Relaxed structures: MnPtAgGe

In MnPtAgGe, every Ge atom was replaced by Al, Ga, Sn or Pb. Each began in the structure of MnPtAgGe, and the atoms and the lattice relaxed within its symmetry.

MnPtAgSn (F-43m), held on the lattice of MnPtAgGe, spin-polarized, relaxed in PBEsol (GPAW):
{"group": "F-43m", "cell": {"a": 6.258}, "sites": [["Ag", "4c", 0.25, 0.25, 0.25], ["Mn", "4b", 0, 0, 0.5], ["Pt", "4d", 0.25, 0.25, 0.75], ["Sn", "4a", 0, 0, 0]]}
